Crystal record: Sc2SeS (R3m)

The starting structure is a calculated one from the Alexandria database (agm005110884).

How was it computed?
Our DFT code relaxed the cell in r2SCAN, with our DFT code's soft PAW datasets, plane waves to 500 eV, Gaussian smearing of 0.1 eV. A copy was also relaxed with PBEsol (our DFT code) and the machine-learned potential PET-OMat-S.

Computing times, on virtual CPUs of a shared AMD EPYC server
Method | k-points | One run
r2SCAN (our DFT code) | 11×11×11 | 52 s on 1 CPU
r2SCAN (VASP) | 11×11×11 | not given
PBEsol (our DFT code) | 11×11×11 | 35 s on 1 CPU
mTASK (VASP) | 11×11×11 | not given
r2SCAN+rVV10 (our DFT code) | 11×11×11 | 38 s on 1 CPU
HSE06 (our DFT code) | 10×10×10 | 45 s on 8 CPUs
PET-OMat-S | n/a | under 1 s on 1 CPU
One run is the wall time to compute the 4-atom cell from scratch, at fixed geometry with those k-points, plus any analysis of its bands, orbitals and charges, which differs between methods.

The formation energy's elemental references include the S8 molecule. The Fermi velocity is from interpolated bands, which at times puts it 10 to 20% too low. The density of states is a broadened average over interpolated bands, and can be 20% or more from the value at the Fermi level itself.

What does the calculation predict?
Formation energy (eV/atom): r2SCAN gives −2.007, PBEsol gives −1.886, PET-OMat-S gives −1.758
Volume per atom (Å³): r2SCAN gives 19.01, PBEsol gives 18.32, PET-OMat-S gives 19.19
Bulk modulus (GPa): PBEsol gives 101, PET-OMat-S gives 88
Density of states at E_F (states/eV per atom): r2SCAN gives 0.20, PBEsol gives 0.21
Shear modulus (GPa): PBEsol gives 63, PET-OMat-S gives 54
Debye temperature from elasticity (K): PBEsol gives 466, PET-OMat-S gives 434
Highest phonon at Γ (cm⁻¹): PBEsol gives 358, PET-OMat-S gives 337
Mean Fermi velocity (10⁵ m/s): r2SCAN gives 2.6, PBEsol gives 2.8

It has no band gap in r2SCAN, and the states at the Fermi level are mainly Sc d. It has none in HSE06 either.

What is known of its stability?
At 0 K, PBEsol finds no imaginary vibration at the zone centre.

Where are the atoms?
The crystal is trigonal (R3m). Its primitive cell in extended XYZ format, in Å:
4
Lattice="1.8424 3.1912 0 -1.8424 3.1912 0 0 -2.1275 6.4667" pbc="T T T"
S 0 2.127 1.389
Sc 0 4.255 6.466
Sc 0 4.255 2.871
Se 0 2.127 4.705